Relaxed structures: Ag3TlTiS4

In Ag3TlTiS4, every Ti atom was replaced by Zr or Hf. Each began in the structure of Ag3TlTiS4, and the atoms and the lattice relaxed within its symmetry.

Ag3TlTiS4 (P-43m), relaxed in PBEsol (VASP):
{"group": "P-43m", "cell": {"a": 6.047}, "sites": [["Ag", "3c", 0, 0.5, 0.5], ["S", "4e", 0.2816, 0.2816, 0.2816], ["Ti", "1b", 0.5, 0.5, 0.5], ["Tl", "1a", 0, 0, 0]]}

Ag3TlTiS4 (P-43m), relaxed in BEEF-vdW (VASP):
{"group": "P-43m", "cell": {"a": 6.282}, "sites": [["Ag", "3c", 0, 0.5, 0.5], ["S", "4e", 0.2875, 0.2875, 0.2875], ["Ti", "1b", 0.5, 0.5, 0.5], ["Tl", "1a", 0, 0, 0]]}

Ag3TlTiS4 (P-43m), relaxed in BLYP (SIESTA):
{"group": "P-43m", "cell": {"a": 6.415}, "sites": [["Ag", "3c", 0, 0.5, 0.5], ["S", "4e", 0.2892, 0.2892, 0.2892], ["Ti", "1b", 0.5, 0.5, 0.5], ["Tl", "1a", 0, 0, 0]]}

Ag3TlZrS4 (P-43m), relaxed in PBEsol (VASP):
{"group": "P-43m", "cell": {"a": 6.161}, "sites": [["Ag", "3c", 0, 0.5, 0.5], ["S", "4e", 0.275, 0.275, 0.275], ["Tl", "1a", 0, 0, 0], ["Zr", "1b", 0.5, 0.5, 0.5]]}

Ag3TlZrS4 (P-43m), relaxed in r2SCAN (VASP):
{"group": "P-43m", "cell": {"a": 6.268}, "sites": [["Ag", "3c", 0, 0.5, 0.5], ["S", "4e", 0.2777, 0.2777, 0.2777], ["Tl", "1a", 0, 0, 0], ["Zr", "1b", 0.5, 0.5, 0.5]]}

Ag3TlZrS4 (P-43m), relaxed in BEEF-vdW (VASP):
{"group": "P-43m", "cell": {"a": 6.393}, "sites": [["Ag", "3c", 0, 0.5, 0.5], ["S", "4e", 0.2807, 0.2807, 0.2807], ["Tl", "1a", 0, 0, 0], ["Zr", "1b", 0.5, 0.5, 0.5]]}

Ag3TlHfS4 (P-43m), relaxed in PBEsol (VASP):
{"group": "P-43m", "cell": {"a": 6.155}, "sites": [["Ag", "3c", 0, 0.5, 0.5], ["Hf", "1b", 0.5, 0.5, 0.5], ["S", "4e", 0.2766, 0.2766, 0.2766], ["Tl", "1a", 0, 0, 0]]}

Ag3TlHfS4 (P-43m), relaxed in r2SCAN (VASP):
{"group": "P-43m", "cell": {"a": 6.259}, "sites": [["Ag", "3c", 0, 0.5, 0.5], ["Hf", "1b", 0.5, 0.5, 0.5], ["S", "4e", 0.2797, 0.2797, 0.2797], ["Tl", "1a", 0, 0, 0]]}

Ag3TlHfS4 (P-43m), relaxed in BEEF-vdW (VASP):
{"group": "P-43m", "cell": {"a": 6.388}, "sites": [["Ag", "3c", 0, 0.5, 0.5], ["Hf", "1b", 0.5, 0.5, 0.5], ["S", "4e", 0.2823, 0.2823, 0.2823], ["Tl", "1a", 0, 0, 0]]}

Ag3TlHfS4 (P-43m), relaxed in BLYP (SIESTA):
{"group": "P-43m", "cell": {"a": 6.513}, "sites": [["Ag", "3c", 0, 0.5, 0.5], ["Hf", "1b", 0.5, 0.5, 0.5], ["S", "4e", 0.2841, 0.2841, 0.2841], ["Tl", "1a", 0, 0, 0]]}

Ag3TlZrS4 (P-43m), held on the lattice of Ag3TlTiS4, relaxed in HSE06 (VASP):
{"group": "P-43m", "cell": {"a": 6.195}, "sites": [["Ag", "3c", 0, 0.5, 0.5], ["S", "4e", 0.2768, 0.2768, 0.2768], ["Tl", "1a", 0, 0, 0], ["Zr", "1b", 0.5, 0.5, 0.5]]}

Ag3TlZrS4 (P-43m), held on the lattice of Ag3TlTiS4, relaxed in PBEsol (VASP):
{"group": "P-43m", "cell": {"a": 6.047}, "sites": [["Ag", "3c", 0, 0.5, 0.5], ["S", "4e", 0.2719, 0.2719, 0.2719], ["Tl", "1a", 0, 0, 0], ["Zr", "1b", 0.5, 0.5, 0.5]]}

Ag3TlZrS4 (P-43m), held on the lattice of Ag3TlTiS4, relaxed in r2SCAN (VASP):
{"group": "P-43m", "cell": {"a": 6.153}, "sites": [["Ag", "3c", 0, 0.5, 0.5], ["S", "4e", 0.2746, 0.2746, 0.2746], ["Tl", "1a", 0, 0, 0], ["Zr", "1b", 0.5, 0.5, 0.5]]}

Ag3TlZrS4 (P-43m), held on the lattice of Ag3TlTiS4, relaxed in BEEF-vdW (VASP):
{"group": "P-43m", "cell": {"a": 6.281}, "sites": [["Ag", "3c", 0, 0.5, 0.5], ["S", "4e", 0.2776, 0.2776, 0.2776], ["Tl", "1a", 0, 0, 0], ["Zr", "1b", 0.5, 0.5, 0.5]]}
